Relaxed structures: UH2O4

In UH2O4, one O atom in 24 (2-fold site) was replaced by N or F. All runs used one cell of 42 atoms, in which the atoms and the lattice relaxed.

N substituting for O (2-fold site) in UH2O4 (Cmce), 1 in 24, spin-polarized, relaxed in PBEsol:
42
Lattice="-6.7929 0.0442 -4.1889 0.0334 -5.0773 6.2817 -0.0317 5.078 6.2822" pbc="T T T"
O -5.774 0.752 -2.098
O -6.138 -1.642 -0.007
O -2.388 -0.699 0.001
U -6.788 0.035 0
U 0 0 0.003
O -4.41 0.755 -0.009
H -4.373 1.753 -0.003
H -4.272 -3.31 2.094
H -0.966 -1.725 2.095
N -4.048 -1.65 2.096
O -1.028 -0.729 2.095
U -3.404 0.025 2.095
O -5.772 0.778 2.092
O -2.753 1.716 2.094
H -5.842 1.775 2.093
O -6.152 3.455 2.094
U -3.358 -5.053 4.188
O -2.67 -3.392 4.197
H -5.798 -3.328 4.186
H -2.442 -1.696 4.176
O -6.136 -1.641 4.192
O -2.388 -0.699 4.19
U -6.786 0.035 4.182
O -4.41 0.757 4.193
O -0.659 1.661 4.179
H -4.372 1.755 4.189
O -4.109 3.439 4.19
H -1.002 3.358 4.189
O -0.64 -3.41 6.292
H -0.962 -1.722 6.279
O -4.077 -1.638 6.279
O -1.012 -0.724 6.275
U -3.392 0.025 6.28
O -5.77 0.754 6.285
O -2.702 1.685 6.271
H -5.825 1.751 6.284
H -2.473 3.382 6.295
H -2.437 -1.701 8.373
O -2.376 -0.701 8.372
O -4.395 0.761 8.377
O -0.655 1.662 8.374
O -1.022 -0.723 10.475

N substituting for O (2-fold site) in UH2O4 (Cmce), 1 in 24, spin-polarized, relaxed in r2SCAN:
42
Lattice="-6.8886 0.0245 -4.2313 0.0174 -5.169 6.347 -0.0177 5.1694 6.3473" pbc="T T T"
U -3.438 0.012 -2.11
O -5.846 0.733 -2.116
O -6.233 -1.649 -0.013
O -2.419 -0.707 0.008
U -6.882 0.014 0.001
O -4.472 0.746 -0.002
H -4.452 1.723 -0.005
H -4.405 -3.467 2.115
H -1.01 -1.693 2.117
N -4.12 -1.624 2.118
O -1.039 -0.717 2.116
U -3.443 0.033 2.117
O -5.854 0.749 2.116
H -5.897 1.725 2.115
O -2.779 1.703 2.117
O -6.237 3.534 2.117
H -5.872 -3.46 4.235
O -2.743 -3.505 4.234
H -2.456 -1.682 4.216
O -6.239 -1.646 4.244
O -2.417 -0.706 4.226
U -6.886 0.018 4.228
O -4.473 0.747 4.234
O -0.659 1.645 4.228
H -4.452 1.723 4.237
O -4.133 3.53 4.235
H -1.024 3.472 4.236
H -1.002 -1.703 6.342
O -4.116 -1.641 6.342
O -1.033 -0.727 6.339
U -3.439 0.012 6.34
O -5.85 0.731 6.348
H -5.889 1.707 6.344
O -2.761 1.663 6.343
U -0.017 5.164 6.35
O -0.649 -3.519 6.353
H -2.476 3.487 6.365
H -2.442 -1.678 8.461
O -2.403 -0.701 8.461
O -4.473 0.726 8.462
O -0.656 1.651 8.46
O -1.042 -0.721 10.587
